Crystal record: ScYAl2N4 (Pm)

This crystal was built from ScInAl2N4 (Pm; itself made from InN by substitution) by replacing In by Y.

Quantum ESPRESSO relaxed the cell in PBE, with GBRV 1.5 ultrasoft PBE pseudopotentials, cutoffs of 50 Ry for the orbitals and 400 Ry for the density, and Gaussian smearing of 0.02 eV. That geometry also served for G0W0@PBE (VASP). A copy was also relaxed with the machine-learned potential PET-MAD-S 1.6.

Computing times, on virtual CPUs of a shared server
Method | k-points | One run
PBE (Quantum ESPRESSO) | 5×7×4 | 3.5 min on 1 CPU
r2SCAN+rVV10 (VASP) | 5×7×4 | not given
HSE06 (VASP) | 3×4×3 | not given
G0W0@PBE (VASP) | 2×3×2 | not given
PET-MAD-S 1.6 | n/a | under 1 s on 1 CPU
One run is the wall time to compute the 8-atom cell from scratch, at fixed geometry with those k-points, plus any analysis of its bands, orbitals and charges, which differs between methods.

The G0W0@PBE k-mesh misses a band edge, which was reached by a step of 0.12 eV along the PBE bands.

The crystal is monoclinic, Pm (No. 6), with a = 5.354 Å, b = 3.409 Å, c = 5.913 Å, β = 90.2°. Its sites are N 1b (0.104, 1/2, 0.168), 1a (0.644, 0, 0.317), 1a (0.075, 0, 0.666), 1b (0.645, 1/2, 0.850); Al 1a (0.997, 0, 0.328), 1b (0.994, 1/2, 0.839); Sc 1b (0.512, 1/2, 0.167); Y 1a (0.510, 0, 0.666). Y has 4 N at 2.15 to 2.33 Å; Sc has 4 N at 2.00 to 2.19 Å; Al has 4 N at 1.87 to 2.04 Å.

Band gap (eV): PBE gives 2.30, G0W0@PBE gives 3.22
Formation energy (eV/atom): PBE gives −1.319, PET-MAD-S 1.6 gives −1.567
Volume per atom (Å³): PBE gives 13.49, PET-MAD-S 1.6 gives 13.31
Bulk modulus (GPa): PET-MAD-S 1.6 gives 156
Harmonic-mean electron mass (m_e): PBE gives 0.281
Harmonic-mean hole mass (m_e): PBE gives 1.92

In PBE the gap is indirect; the valence edge is mainly N p; the conduction edge is mainly N s and Al s.

At 0 K, PET-MAD-S 1.6 finds no imaginary vibration in a supercell of 32 atoms.